Relaxed structures: Zr3TaSi2

One point defect at a time was put into Zr3TaSi2: Si vacancy; Ta vacancy. The perfect cell has 36 atoms. Its lattice was held, and the atoms relaxed.

Zr3TaSi2 (Fmm2), relaxed in r2SCAN+D3(BJ)-ATM:
{"group": "Fmm2", "cell": {"a": 5.22, "b": 9.022, "c": 9.263}, "sites": [["Si", "8b", 0.25, 0.25, 0.0957], ["Ta", "4a", 0, 0, 0.6842], ["Zr", "4a", 0, 0, 0], ["Zr", "8c", 0, 0.1583, 0.3432]]}

A neutral Si vacancy in Zr3TaSi2 (Fmm2), 36-atom cell, relaxed in r2SCAN:
{"group": "C2", "cell": {"a": 15.71, "b": 9.293, "c": 9.053, "beta": 90.0}, "sites": [["Si", "2a", 0, 0.8216, 0], ["Si", "2b", 0, 0.321, 0.5], ["Si", "2b", 0, 0.8205, 0.5], ["Si", "4c", 0.1658, 0.8208, 0.5011], ["Si", "4c", 0.1664, 0.3213, 0.4968], ["Si", "4c", 0.1666, 0.8224, 0.0009], ["Si", "4c", 0.1668, 0.321, 0.9951], ["Ta", "4c", 0.083, 0.7291, 0.2495], ["Ta", "4c", 0.0872, 0.2319, 0.7465], ["Ta", "4c", 0.2493, 0.7326, 0.7524], ["Zr", "4c", 0.0821, 0.4126, 0.244], ["Zr", "4c", 0.0827, 0.0739, 0.4061], ["Zr", "4c", 0.0829, 0.0787, 0.0861], ["Zr", "4c", 0.0831, 0.5725, 0.5927], ["Zr", "4c", 0.0834, 0.9178, 0.7502], ["Zr", "4c", 0.0848, 0.5732, 0.9088], ["Zr", "4c", 0.2477, 0.9172, 0.2518], ["Zr", "4c", 0.2489, 0.5732, 0.0917], ["Zr", "4c", 0.25, 0.0741, 0.5911]]}

A neutral Si vacancy in Zr3TaSi2 (Fmm2), 36-atom cell, relaxed in PBEsol:
{"group": "C2", "cell": {"a": 15.627, "b": 9.207, "c": 8.972, "beta": 90.0}, "sites": [["Si", "2a", 0, 0.8215, 0], ["Si", "2b", 0, 0.3208, 0.5], ["Si", "2b", 0, 0.8205, 0.5], ["Si", "4c", 0.1659, 0.8207, 0.5011], ["Si", "4c", 0.1663, 0.3213, 0.4968], ["Si", "4c", 0.1664, 0.8223, 0.001], ["Si", "4c", 0.1669, 0.3209, 0.9954], ["Ta", "4c", 0.083, 0.729, 0.2497], ["Ta", "4c", 0.0866, 0.2324, 0.7475], ["Ta", "4c", 0.2494, 0.7327, 0.7523], ["Zr", "4c", 0.0817, 0.4127, 0.2434], ["Zr", "4c", 0.0825, 0.079, 0.0862], ["Zr", "4c", 0.0828, 0.0735, 0.4057], ["Zr", "4c", 0.0831, 0.5724, 0.5929], ["Zr", "4c", 0.0834, 0.9185, 0.7502], ["Zr", "4c", 0.0844, 0.5723, 0.909], ["Zr", "4c", 0.2479, 0.9175, 0.2518], ["Zr", "4c", 0.2489, 0.573, 0.0918], ["Zr", "4c", 0.25, 0.5739, 0.4087]]}

A neutral Si vacancy in Zr3TaSi2 (Fmm2), 36-atom cell, relaxed in r2SCAN+D3(BJ)-ATM:
{"group": "C2", "cell": {"a": 15.661, "b": 9.263, "c": 9.022, "beta": 90.0}, "sites": [["Si", "2a", 0, 0.8216, 0], ["Si", "2b", 0, 0.321, 0.5], ["Si", "2b", 0, 0.8205, 0.5], ["Si", "4c", 0.1658, 0.8207, 0.5011], ["Si", "4c", 0.1664, 0.3213, 0.4969], ["Si", "4c", 0.1665, 0.8224, 0.001], ["Si", "4c", 0.1669, 0.321, 0.9951], ["Ta", "4c", 0.083, 0.729, 0.2495], ["Ta", "4c", 0.087, 0.2321, 0.7468], ["Ta", "4c", 0.2494, 0.7326, 0.7524], ["Zr", "4c", 0.0819, 0.4125, 0.2437], ["Zr", "4c", 0.0827, 0.0738, 0.4058], ["Zr", "4c", 0.0828, 0.0789, 0.0862], ["Zr", "4c", 0.0831, 0.5725, 0.5929], ["Zr", "4c", 0.0834, 0.918, 0.7502], ["Zr", "4c", 0.0847, 0.5729, 0.9087], ["Zr", "4c", 0.2478, 0.9173, 0.2518], ["Zr", "4c", 0.2489, 0.5731, 0.0919], ["Zr", "4c", 0.25, 0.074, 0.5913]]}

A neutral Ta vacancy in Zr3TaSi2 (Fmm2), 36-atom cell, relaxed in r2SCAN:
{"group": "Amm2", "cell": {"a": 9.053, "b": 15.71, "c": 9.293}, "sites": [["Si", "8f", 0.2488, 0.0844, 0.5683], ["Si", "8f", 0.2493, 0.2498, 0.5706], ["Si", "8f", 0.2515, 0.083, 0.073], ["Ta", "2a", 0, 0, 0.9826], ["Ta", "4d", 0, 0.1689, 0.4844], ["Ta", "4e", 0.5, 0.1663, 0.9825], ["Zr", "2a", 0, 0, 0.6652], ["Zr", "2b", 0.5, 0, 0.1759], ["Zr", "4c", 0.1542, 0, 0.3229], ["Zr", "4c", 0.3403, 0, 0.8268], ["Zr", "4d", 0, 0.1662, 0.1664], ["Zr", "4e", 0.5, 0.166, 0.6657], ["Zr", "8f", 0.1587, 0.1667, 0.8233], ["Zr", "8f", 0.3413, 0.1706, 0.3208]]}

A neutral Ta vacancy in Zr3TaSi2 (Fmm2), 36-atom cell, relaxed in PBEsol:
{"group": "Amm2", "cell": {"a": 8.972, "b": 15.627, "c": 9.207}, "sites": [["Si", "8f", 0.2495, 0.2497, 0.5703], ["Si", "8f", 0.2497, 0.0838, 0.5683], ["Si", "8f", 0.2515, 0.083, 0.0728], ["Ta", "2a", 0, 0, 0.9824], ["Ta", "4d", 0, 0.1687, 0.4844], ["Ta", "4e", 0.5, 0.166, 0.983], ["Zr", "2a", 0, 0, 0.6654], ["Zr", "2b", 0.5, 0, 0.1775], ["Zr", "4c", 0.1537, 0, 0.3224], ["Zr", "4c", 0.3407, 0, 0.8263], ["Zr", "4d", 0, 0.1663, 0.1667], ["Zr", "4e", 0.5, 0.1661, 0.6666], ["Zr", "8f", 0.1586, 0.1666, 0.8231], ["Zr", "8f", 0.3414, 0.1703, 0.3208]]}

A neutral Ta vacancy in Zr3TaSi2 (Fmm2), 36-atom cell, relaxed in r2SCAN+D3(BJ)-ATM:
{"group": "Amm2", "cell": {"a": 9.022, "b": 15.661, "c": 9.263}, "sites": [["Si", "8f", 0.2492, 0.0841, 0.5683], ["Si", "8f", 0.2493, 0.2498, 0.5705], ["Si", "8f", 0.2515, 0.083, 0.073], ["Ta", "2a", 0, 0, 0.9826], ["Ta", "4d", 0, 0.1688, 0.4843], ["Ta", "4e", 0.5, 0.1662, 0.9825], ["Zr", "2a", 0, 0, 0.6652], ["Zr", "2b", 0.5, 0, 0.1766], ["Zr", "4c", 0.154, 0, 0.3228], ["Zr", "4c", 0.3407, 0, 0.8268], ["Zr", "4d", 0, 0.1662, 0.1665], ["Zr", "4e", 0.5, 0.1659, 0.6657], ["Zr", "8f", 0.1585, 0.1667, 0.8233], ["Zr", "8f", 0.3416, 0.1705, 0.3209]]}
